Relaxed structures: Ga4P3Bi

In Ga4P3Bi, every Ga atom was replaced by B, Al or In. Each began in the structure of Ga4P3Bi, and the atoms and the lattice relaxed within its symmetry.

Ga4P3Bi (I-42m), relaxed in r2SCAN (VASP):
{"group": "I-42m", "cell": {"a": 5.666, "c": 11.292}, "sites": [["Bi", "2b", 0, 0, 0.5], ["Ga", "8i", 0.2279, 0.2279, 0.133], ["P", "2a", 0, 0, 0], ["P", "4d", 0, 0.5, 0.25]]}

Ga4P3Bi (I-42m), relaxed in PBEsol+D3(BJ) (GPAW):
{"group": "I-42m", "cell": {"a": 5.633, "c": 11.22}, "sites": [["Bi", "2b", 0, 0, 0.5], ["Ga", "8i", 0.2287, 0.2287, 0.1329], ["P", "2a", 0, 0, 0], ["P", "4d", 0, 0.5, 0.25]]}

Ga4P3Bi (I-42m), relaxed in SOGGA11 (VASP):
{"group": "I-42m", "cell": {"a": 5.678, "c": 11.282}, "sites": [["Bi", "2b", 0, 0, 0.5], ["Ga", "8i", 0.2263, 0.2263, 0.1337], ["P", "2a", 0, 0, 0], ["P", "4d", 0, 0.5, 0.25]]}

Ga4P3Bi (I-42m), relaxed in optB88-vdW (SIESTA):
{"group": "I-42m", "cell": {"a": 5.769, "c": 11.494}, "sites": [["Bi", "2b", 0, 0, 0.5], ["Ga", "8i", 0.2283, 0.2283, 0.1328], ["P", "2a", 0, 0, 0], ["P", "4d", 0, 0.5, 0.25]]}

B4P3Bi (I-42m), relaxed in PBEsol (VASP):
{"group": "I-42m", "cell": {"a": 4.739, "c": 9.432}, "sites": [["B", "8i", 0.2194, 0.2194, 0.1358], ["Bi", "2b", 0, 0, 0.5], ["P", "2a", 0, 0, 0], ["P", "4d", 0, 0.5, 0.25]]}

B4P3Bi (I-42m), relaxed in SOGGA11 (VASP):
{"group": "I-42m", "cell": {"a": 4.735, "c": 9.421}, "sites": [["B", "8i", 0.2178, 0.2178, 0.1361], ["Bi", "2b", 0, 0, 0.5], ["P", "2a", 0, 0, 0], ["P", "4d", 0, 0.5, 0.25]]}

B4P3Bi (I-42m), relaxed in HSE06 (VASP):
{"group": "I-42m", "cell": {"a": 4.737, "c": 9.433}, "sites": [["B", "8i", 0.2204, 0.2204, 0.1353], ["Bi", "2b", 0, 0, 0.5], ["P", "2a", 0, 0, 0], ["P", "4d", 0, 0.5, 0.25]]}

B4P3Bi (I-42m), relaxed in optB88-vdW (SIESTA):
{"group": "I-42m", "cell": {"a": 4.82, "c": 9.6}, "sites": [["B", "8i", 0.22, 0.22, 0.1355], ["Bi", "2b", 0, 0, 0.5], ["P", "2a", 0, 0, 0], ["P", "4d", 0, 0.5, 0.25]]}

Al4P3Bi (I-42m), relaxed in PBEsol (VASP):
{"group": "I-42m", "cell": {"a": 5.68, "c": 11.293}, "sites": [["Al", "8i", 0.2275, 0.2275, 0.1336], ["Bi", "2b", 0, 0, 0.5], ["P", "2a", 0, 0, 0], ["P", "4d", 0, 0.5, 0.25]]}

Al4P3Bi (I-42m), relaxed in PBEsol+D3(BJ) (GPAW):
{"group": "I-42m", "cell": {"a": 5.636, "c": 11.197}, "sites": [["Al", "8i", 0.2274, 0.2274, 0.1337], ["Bi", "2b", 0, 0, 0.5], ["P", "2a", 0, 0, 0], ["P", "4d", 0, 0.5, 0.25]]}

Al4P3Bi (I-42m), relaxed in SOGGA11 (VASP):
{"group": "I-42m", "cell": {"a": 5.677, "c": 11.26}, "sites": [["Al", "8i", 0.2263, 0.2263, 0.134], ["Bi", "2b", 0, 0, 0.5], ["P", "2a", 0, 0, 0], ["P", "4d", 0, 0.5, 0.25]]}

Al4P3Bi (I-42m), relaxed in HSE06 (VASP):
{"group": "I-42m", "cell": {"a": 5.68, "c": 11.302}, "sites": [["Al", "8i", 0.2281, 0.2281, 0.1332], ["Bi", "2b", 0, 0, 0.5], ["P", "2a", 0, 0, 0], ["P", "4d", 0, 0.5, 0.25]]}

Al4P3Bi (I-42m), relaxed in optB88-vdW (SIESTA):
{"group": "I-42m", "cell": {"a": 5.757, "c": 11.464}, "sites": [["Al", "8i", 0.2279, 0.2279, 0.1332], ["Bi", "2b", 0, 0, 0.5], ["P", "2a", 0, 0, 0], ["P", "4d", 0, 0.5, 0.25]]}

In4P3Bi (I-42m), relaxed in r2SCAN (VASP):
{"group": "I-42m", "cell": {"a": 6.112, "c": 12.175}, "sites": [["Bi", "2b", 0, 0, 0.5], ["In", "8i", 0.23, 0.23, 0.1326], ["P", "2a", 0, 0, 0], ["P", "4d", 0, 0.5, 0.25]]}

In4P3Bi (I-42m), relaxed in SOGGA11 (VASP):
{"group": "I-42m", "cell": {"a": 6.16, "c": 12.203}, "sites": [["Bi", "2b", 0, 0, 0.5], ["In", "8i", 0.2287, 0.2287, 0.1333], ["P", "2a", 0, 0, 0], ["P", "4d", 0, 0.5, 0.25]]}

In4P3Bi (I-42m), relaxed in HSE06 (VASP):
{"group": "I-42m", "cell": {"a": 6.101, "c": 12.157}, "sites": [["Bi", "2b", 0, 0, 0.5], ["In", "8i", 0.2302, 0.2302, 0.1325], ["P", "2a", 0, 0, 0], ["P", "4d", 0, 0.5, 0.25]]}

In4P3Bi (I-42m), relaxed in optB88-vdW (SIESTA):
{"group": "I-42m", "cell": {"a": 6.204, "c": 12.362}, "sites": [["Bi", "2b", 0, 0, 0.5], ["In", "8i", 0.2305, 0.2305, 0.1324], ["P", "2a", 0, 0, 0], ["P", "4d", 0, 0.5, 0.25]]}

Al4P3Bi (I-42m), held on the lattice of Ga4P3Bi, relaxed in r2SCAN (VASP):
{"group": "I-42m", "cell": {"a": 5.666, "c": 11.292}, "sites": [["Al", "8i", 0.2279, 0.2279, 0.1333], ["Bi", "2b", 0, 0, 0.5], ["P", "2a", 0, 0, 0], ["P", "4d", 0, 0.5, 0.25]]}

Al4P3Bi (I-42m), held on the lattice of Ga4P3Bi, relaxed in PBEsol (VASP):
{"group": "I-42m", "cell": {"a": 5.651, "c": 11.255}, "sites": [["Al", "8i", 0.2273, 0.2273, 0.1336], ["Bi", "2b", 0, 0, 0.5], ["P", "2a", 0, 0, 0], ["P", "4d", 0, 0.5, 0.25]]}

Al4P3Bi (I-42m), held on the lattice of Ga4P3Bi, relaxed in SOGGA11 (VASP):
{"group": "I-42m", "cell": {"a": 5.677, "c": 11.283}, "sites": [["Al", "8i", 0.2263, 0.2263, 0.1339], ["Bi", "2b", 0, 0, 0.5], ["P", "2a", 0, 0, 0], ["P", "4d", 0, 0.5, 0.25]]}

Al4P3Bi (I-42m), held on the lattice of Ga4P3Bi, relaxed in HSE06 (VASP):
{"group": "I-42m", "cell": {"a": 5.673, "c": 11.307}, "sites": [["Al", "8i", 0.2281, 0.2281, 0.1332], ["Bi", "2b", 0, 0, 0.5], ["P", "2a", 0, 0, 0], ["P", "4d", 0, 0.5, 0.25]]}

Al4P3Bi (I-42m), held on the lattice of Ga4P3Bi, relaxed in optB88-vdW (SIESTA):
{"group": "I-42m", "cell": {"a": 5.769, "c": 11.495}, "sites": [["Al", "8i", 0.2279, 0.2279, 0.1332], ["Bi", "2b", 0, 0, 0.5], ["P", "2a", 0, 0, 0], ["P", "4d", 0, 0.5, 0.25]]}
